Relaxed structures from a DFT study of Ge on Hf's site in HfSiO4 (I41/amd)

They can include metastable forms and reference structures, such as a clean host or a free molecule. Learned potentials proposed many of the starting structures, and made any amorphous part.

A periodic cell (GeHf15O64Si16, charge +2), relaxed in DD-RSH-CAM:
96
Lattice="6.5812 -6.5812 5.9708 6.5812 6.5812 5.9708 -6.5812 -6.5812 5.9708" pbc="T T T"
O -1.194 -1.654 2.665
O 1.216 -1.638 2.677
Si 0.003 -1.646 3.742
Hf 3.294 1.628 3.745
O 3.391 -2.838 4.165
O 3.377 -0.444 4.183
O 0 -2.831 4.846
O -0.004 -0.458 4.833
Hf -0.001 -4.933 5.229
Si 3.458 -1.648 5.247
O 2.089 -4.882 5.636
O 4.503 -4.924 5.629
O 2.106 1.623 5.646
O 4.527 1.615 5.644
O -4.507 -4.894 5.657
O -2.095 -4.899 5.655
O 2.234 -1.655 6.326
O 4.707 -1.623 6.328
Si -3.3 -4.907 6.736
Si 3.302 -4.907 6.706
Hf 0.172 -1.656 6.693
Si 3.318 1.624 6.721
Hf 6.608 4.961 6.762
O 0.034 -6.125 7.121
O 6.586 -6.019 7.129
O 6.495 0.277 7.146
O 6.589 2.756 7.12
O -0.004 -3.709 7.152
O 6.561 -3.516 7.159
Ge 6.366 -1.64 7.166
O -3.293 -6.128 7.807
O 3.302 -6.116 7.769
O -3.315 -3.718 7.843
O 3.327 -3.698 7.792
O 3.323 0.414 7.797
O 3.324 2.833 7.79
Hf -3.267 -8.218 8.224
Hf 3.306 -8.225 8.16
Si 0.018 -4.936 8.209
Si 6.587 -4.809 8.205
Si 6.56 1.55 8.209
Hf 3.278 -1.632 8.286
O 1.225 -8.327 8.517
O 7.759 -1.631 8.543
O -1.175 -8.114 8.629
O 1.233 -1.653 8.63
O -1.152 -1.648 8.58
O 5.39 -1.642 8.732
O -1.164 -4.996 9.318
O 1.218 -4.897 9.289
O 5.387 -4.861 9.288
O 7.789 -4.879 9.285
O 5.369 1.611 9.299
O 7.771 1.599 9.277
Si 0.052 -8.428 9.595
Hf 3.306 -4.909 9.688
Si 0.022 -1.651 9.704
Hf 3.276 1.649 9.71
Hf 9.873 1.66 9.702
Si 6.656 -1.642 9.767
O 3.204 -6.986 10.027
O 3.105 -9.414 10.085
O 3.284 -2.836 10.144
O 3.283 -0.436 10.147
O 9.928 -2.851 10.159
O 9.9 -0.443 10.154
O -0.095 -9.649 10.529
O 0.477 -7.2 10.724
O 0.011 -2.854 10.783
O 6.657 -2.849 10.806
O 0.016 -0.475 10.8
O 6.648 -0.435 10.801
Si 2.973 -8.163 11.06
Hf -0.01 -11.544 11.15
Hf 0.021 -4.865 11.191
Hf 6.587 -4.942 11.2
Si 3.297 -1.637 11.228
Si 9.918 -1.644 11.229
O 2.077 -4.959 11.628
O 4.489 -4.971 11.615
O 1.295 -7.873 11.676
O 3.882 -8.222 12.334
O 2.091 -1.642 12.3
O 4.512 -1.642 12.284
O 8.703 -1.641 12.268
O 11.124 -1.641 12.291
Si 3.288 -4.954 12.704
Hf 6.603 -1.641 12.685
O 6.606 -6.19 13.073
O 6.55 -3.768 13.111
O 3.231 -6.152 13.794
O 3.309 -3.733 13.773
Si 6.576 -4.996 14.167
Hf 3.381 -8.219 14.328
O 5.356 -5.091 15.213
O 7.795 -5.042 15.223

A periodic cell (GeHf15O64Si16), relaxed in DD-RSH-CAM:
96
Lattice="6.5812 -6.5812 5.9708 6.5812 6.5812 5.9708 -6.5812 -6.5812 5.9708" pbc="T T T"
O -1.206 -1.649 2.655
O 1.206 -1.649 2.655
Si 0 -1.65 3.727
Hf 3.3 1.64 3.739
O 3.372 -2.849 4.173
O 3.373 -0.449 4.173
O 0 -2.848 4.81
O 0 -0.452 4.811
Hf -0.001 -4.94 5.231
Si 3.45 -1.649 5.261
O -4.499 -4.936 5.643
O -2.09 -4.931 5.648
O 2.09 -4.931 5.648
O 4.499 -4.936 5.644
O 2.09 1.633 5.649
O 4.498 1.637 5.643
O 2.213 -1.649 6.319
O 4.684 -1.649 6.355
Si -3.299 -4.937 6.723
Si 3.299 -4.937 6.723
Hf -0.001 -1.649 6.701
Si 3.3 1.638 6.723
Hf 6.581 4.931 6.716
O 0 -6.121 7.141
O 6.582 -6.028 7.12
O 0.001 -3.714 7.118
Ge 6.582 -1.652 7.07
O 6.582 2.727 7.122
O 6.582 -3.559 7.156
O 6.582 0.257 7.156
O -3.299 -6.141 7.804
O 3.298 -6.141 7.803
O -3.313 -3.731 7.796
O 3.313 -3.73 7.796
O 3.311 0.432 7.797
O 3.299 2.843 7.803
Hf -3.268 -8.23 8.222
Hf 3.269 -8.23 8.224
Si 0 -4.911 8.206
Si 6.581 -4.836 8.208
Hf 3.293 -1.649 8.226
Si 6.581 1.533 8.208
O -1.199 -8.234 8.594
O 1.199 -8.234 8.593
O -1.198 -1.649 8.611
O 1.198 -1.649 8.611
O 5.406 -1.651 8.668
O 7.757 -1.651 8.669
O -1.214 -4.875 9.263
O 1.215 -4.875 9.264
O 5.379 -4.886 9.288
O 7.785 -4.886 9.288
O 5.378 1.586 9.288
O 7.785 1.586 9.288
Si 0 -8.229 9.7
Hf 3.283 -4.941 9.709
Si 0 -1.648 9.708
Hf 3.284 1.643 9.71
Hf 9.88 1.643 9.711
Si 6.581 -1.65 9.785
O 3.209 -9.431 10.144
O 3.208 -7.03 10.144
O 3.289 -2.851 10.126
O 9.873 -2.851 10.126
O 3.289 -0.447 10.126
O 9.874 -0.447 10.125
O 0 -9.51 10.637
O 0 -6.939 10.621
O 6.582 -2.86 10.826
O 0 -2.847 10.793
O 0 -0.448 10.792
O 6.582 -0.44 10.826
Hf 0 -11.466 11.157
Si 3.131 -8.231 11.231
Hf -0.001 -4.99 11.156
Hf 6.581 -4.943 11.202
Si 3.283 -1.649 11.205
Si 9.88 -1.649 11.205
O 2.083 -4.944 11.614
O 4.491 -4.948 11.62
O 1.897 -8.23 12.326
O 4.368 -8.23 12.29
O 2.078 -1.649 12.277
O 4.488 -1.649 12.276
O 8.675 -1.649 12.276
O 11.085 -1.649 12.278
Si 3.282 -4.943 12.694
Hf 6.581 -1.649 12.729
O 6.582 -6.165 13.092
O 6.582 -3.759 13.109
O 3.269 -6.149 13.768
O 3.282 -3.739 13.774
Hf 3.29 -8.231 14.197
Si 6.581 -4.967 14.177
O 5.367 -4.997 15.236
O 7.796 -4.997 15.236

A periodic cell (GeHf15O64Si16, charge -1, net moment 1 μB), relaxed in DD-RSH-CAM:
96
Lattice="6.5812 -6.5812 5.9708 6.5812 6.5812 5.9708 -6.5812 -6.5812 5.9708" pbc="T T T"
O -1.207 -1.64 2.661
O 1.207 -1.64 2.661
Si 0 -1.64 3.732
Hf 3.297 1.657 3.734
O 3.305 -0.435 4.15
O 3.307 -2.843 4.15
O 0 -2.846 4.804
O 0 -0.432 4.803
Hf 0.001 -4.936 5.226
Si 3.314 -1.638 5.232
O -4.489 -4.932 5.639
O -2.084 -4.928 5.644
O 2.084 -4.927 5.645
O 4.49 -4.932 5.64
O 2.084 1.649 5.645
O 4.491 1.653 5.64
O 2.088 -1.639 6.287
O 4.497 -1.636 6.332
Si -3.291 -4.929 6.717
Si 3.291 -4.929 6.718
Hf 0.001 -1.639 6.724
Ge 6.581 -1.629 6.726
Si 3.291 1.651 6.718
Hf 6.58 4.942 6.711
O 0 -6.129 7.14
O 6.582 -6.134 7.149
O 0 -3.723 7.128
O 6.582 -3.725 7.104
O 6.582 0.444 7.105
O 6.582 2.852 7.146
O -3.293 -6.136 7.791
O 3.293 -6.136 7.791
O -3.289 -3.73 7.796
O 3.289 -3.73 7.796
O 3.289 0.452 7.796
O 3.293 2.858 7.791
Hf -3.283 -8.22 8.211
Hf 3.284 -8.22 8.209
Si 0 -4.921 8.211
Si 6.581 -4.907 8.203
Hf 3.326 -1.639 8.206
Si 6.581 1.629 8.204
O -1.204 -8.219 8.603
O 1.205 -8.219 8.603
O -1.206 -1.639 8.625
O 1.207 -1.639 8.626
O 5.339 -1.638 8.709
O 7.824 -1.638 8.709
O -1.211 -4.913 9.274
O 1.212 -4.913 9.275
O 5.378 -4.915 9.286
O 7.786 -4.914 9.286
O 5.378 1.636 9.286
O 7.786 1.636 9.286
Si 0 -8.221 9.693
Hf 3.286 -4.924 9.702
Si 0 -1.639 9.703
Si 6.581 -1.639 9.714
Hf 3.285 1.646 9.702
Hf 9.878 1.646 9.705
O 3.275 -9.424 10.121
O 3.276 -7.016 10.12
O 3.275 -2.85 10.131
O 9.889 -2.851 10.131
O 3.275 -0.428 10.131
O 9.889 -0.428 10.131
O 0 -9.469 10.69
O 0.001 -6.978 10.698
O 0.001 -2.846 10.78
O 6.581 -2.844 10.803
O 0.001 -0.433 10.782
O 6.581 -0.435 10.803
Hf -0.001 -11.474 11.199
Si 3.268 -8.22 11.203
Hf -0.001 -4.965 11.197
Hf 6.582 -4.924 11.196
Si 3.283 -1.639 11.195
Si 9.88 -1.639 11.195
O 2.091 -4.928 11.61
O 4.497 -4.932 11.615
O 2.086 -8.218 12.304
O 4.494 -8.22 12.259
O 2.085 -1.639 12.279
O 4.49 -1.639 12.267
O 8.673 -1.639 12.265
O 11.078 -1.639 12.278
Si 3.29 -4.93 12.688
Hf 6.582 -1.639 12.689
O 6.581 -6.136 13.097
O 6.581 -3.73 13.111
O 3.292 -6.129 13.767
O 3.289 -3.723 13.762
Hf 3.256 -8.22 14.179
Si 6.582 -4.938 14.182
O 5.37 -4.949 15.244
O 7.793 -4.949 15.245

A periodic cell (GeHf15O64Si16, charge -2), relaxed in DD-RSH-CAM:
96
Lattice="6.5812 -6.5812 5.9708 6.5812 6.5812 5.9708 -6.5812 -6.5812 5.9708" pbc="T T T"
O -1.214 -1.642 2.672
O 1.214 -1.642 2.672
Si 0 -1.641 3.732
Hf 3.296 1.657 3.732
O 3.281 -2.843 4.139
O 3.277 -0.434 4.139
O 0 -2.854 4.793
O 0 -0.426 4.792
Hf 0 -4.929 5.231
Si 3.242 -1.638 5.223
O -4.486 -4.934 5.634
O 4.486 -4.935 5.634
O 4.486 1.655 5.635
O -2.083 -4.924 5.651
O 2.083 -4.924 5.65
O 2.083 1.647 5.65
O 2.004 -1.64 6.256
O 4.37 -1.634 6.343
Si -3.293 -4.927 6.718
Si 3.293 -4.927 6.718
Hf 0 -1.639 6.727
Ge 6.582 -1.629 6.721
Si 3.293 1.649 6.718
Hf 6.582 4.94 6.708
O 0.001 -6.128 7.147
O 6.582 -3.854 7.092
O 0.001 -3.727 7.128
O 6.582 0.569 7.094
O 6.582 -6.22 7.182
O 6.581 2.935 7.177
O -3.296 -6.137 7.785
O 3.296 -6.137 7.785
O -3.287 -3.734 7.801
O 3.287 -3.734 7.801
O 3.286 0.457 7.801
O 3.295 2.859 7.785
Hf -3.291 -8.22 8.205
Hf 3.291 -8.22 8.206
Si 6.582 -4.98 8.213
Si 0 -4.92 8.216
Hf 3.332 -1.638 8.197
Si 6.582 1.699 8.213
O -1.212 -8.218 8.582
O 1.212 -8.218 8.582
O -1.208 -1.638 8.629
O 1.209 -1.638 8.629
O 5.292 -1.638 8.806
O 7.872 -1.638 8.807
O -1.219 -4.895 9.266
O 1.22 -4.895 9.266
O 5.377 -4.942 9.297
O 7.786 -4.941 9.297
O 5.377 1.663 9.296
O 7.786 1.664 9.296
Si 0 -8.221 9.669
Hf 3.286 -4.924 9.703
Si 0 -1.638 9.704
Si 6.582 -1.639 9.737
Hf 3.286 1.647 9.704
Hf 9.878 1.647 9.703
O 3.301 -9.425 10.11
O 3.304 -7.015 10.11
O 3.256 -2.859 10.141
O 9.908 -2.859 10.141
O 3.256 -0.419 10.141
O 9.907 -0.419 10.141
O 0 -9.514 10.594
O 0 -6.932 10.601
O 6.581 -2.851 10.824
O 0 -2.848 10.776
O 0 -0.431 10.778
O 6.582 -0.428 10.824
Hf 0.001 -11.468 11.209
Si 3.34 -8.219 11.194
Hf 0.001 -4.971 11.208
Hf 6.581 -4.93 11.201
Si 3.281 -1.639 11.19
Si 9.882 -1.639 11.19
O 2.095 -4.926 11.606
O 4.499 -4.934 11.622
O 4.578 -8.221 12.227
O 2.212 -8.216 12.313
O 2.088 -1.639 12.279
O 4.489 -1.639 12.258
O 8.674 -1.639 12.258
O 11.074 -1.639 12.28
Si 3.289 -4.932 12.689
Hf 6.581 -1.638 12.689
O 6.582 -6.132 13.096
O 6.582 -3.73 13.12
O 3.295 -6.125 13.772
O 3.286 -3.721 13.756
Hf 3.25 -8.22 14.168
Si 6.582 -4.94 14.187
O 5.361 -4.967 15.235
O 7.802 -4.967 15.235

A periodic cell (GeHf15O64Si16, charge +1, net moment 1 μB), relaxed in DD-RSH-CAM:
96
Lattice="6.5812 -6.5812 5.9708 6.5812 6.5812 5.9708 -6.5812 -6.5812 5.9708" pbc="T T T"
O -1.201 -1.662 2.659
O 1.2 -1.661 2.659
Si -0.001 -1.647 3.738
Hf 3.296 1.64 3.738
O 3.383 -2.849 4.173
O 3.372 -0.449 4.17
O -0.001 -2.841 4.825
O 0 -0.442 4.811
Hf 0.001 -4.929 5.244
Si 3.449 -1.647 5.26
O 4.511 -4.954 5.648
O -2.095 -4.932 5.645
O 2.098 -4.931 5.646
O 2.091 1.631 5.643
O 4.507 1.636 5.649
O -4.51 -4.939 5.651
O 2.209 -1.646 6.316
O 4.689 -1.651 6.353
Si -3.299 -4.939 6.725
Si 3.304 -4.942 6.724
Hf -0.001 -1.646 6.707
Si 3.299 1.637 6.722
Hf 6.58 4.884 6.736
O 0.002 -6.125 7.135
O 6.584 -6.034 7.126
O 0.001 -3.714 7.13
O 6.583 -3.54 7.1
Ge 6.569 -1.604 7.126
O 6.584 2.738 7.13
O 6.582 0.277 7.167
O -3.306 -6.145 7.803
O 3.307 -6.145 7.805
O -3.3 -3.733 7.797
O 3.306 -3.733 7.794
O 3.312 0.431 7.798
O 3.293 2.843 7.803
Hf -3.292 -8.228 8.215
Hf 3.287 -8.229 8.216
Si 0.003 -4.918 8.207
Si 6.583 -4.805 8.19
Hf 3.281 -1.651 8.225
Si 6.584 1.548 8.224
O -1.206 -8.194 8.575
O 1.204 -8.187 8.582
O -1.2 -1.661 8.615
O 1.198 -1.66 8.614
O 5.407 -1.643 8.667
O 7.756 -1.64 8.661
O -1.203 -4.927 9.279
O 1.208 -4.923 9.279
O 5.383 -4.86 9.273
O 7.783 -4.86 9.273
O 5.382 1.598 9.296
O 7.788 1.599 9.296
Si -0.006 -8.115 9.619
Hf 3.29 -4.941 9.707
Si 0 -1.688 9.699
Hf 3.292 1.639 9.708
Hf 9.873 1.644 9.713
Si 6.584 -1.644 9.783
O 3.19 -9.432 10.138
O 3.215 -7.03 10.141
O 3.282 -2.853 10.122
O 9.88 -2.851 10.122
O 3.28 -0.449 10.126
O 9.888 -0.447 10.124
O -0.101 -9.546 10.496
O 0.01 -7.018 10.726
O 0.001 -2.878 10.79
O 6.585 -2.851 10.823
O -0.004 -0.485 10.792
O 6.584 -0.435 10.822
Hf 0.006 -11.624 11.185
Si 3.131 -8.23 11.227
Hf 0.004 -4.981 11.174
Hf 6.584 -4.939 11.197
Si 3.276 -1.652 11.203
Si 9.89 -1.65 11.203
O 2.081 -4.948 11.623
O 4.496 -4.942 11.614
O 1.879 -8.248 12.305
O 4.367 -8.231 12.287
O 2.068 -1.655 12.28
O 4.485 -1.652 12.267
O 11.096 -1.656 12.28
O 8.68 -1.648 12.268
Si 3.29 -4.942 12.694
Hf 6.585 -1.643 12.688
O 6.573 -6.16 13.099
O 6.597 -3.741 13.116
O 3.287 -6.147 13.772
O 3.291 -3.737 13.777
Hf 3.299 -8.234 14.195
Si 6.597 -4.956 14.174
O 7.795 -5.006 15.254
O 5.397 -4.941 15.263
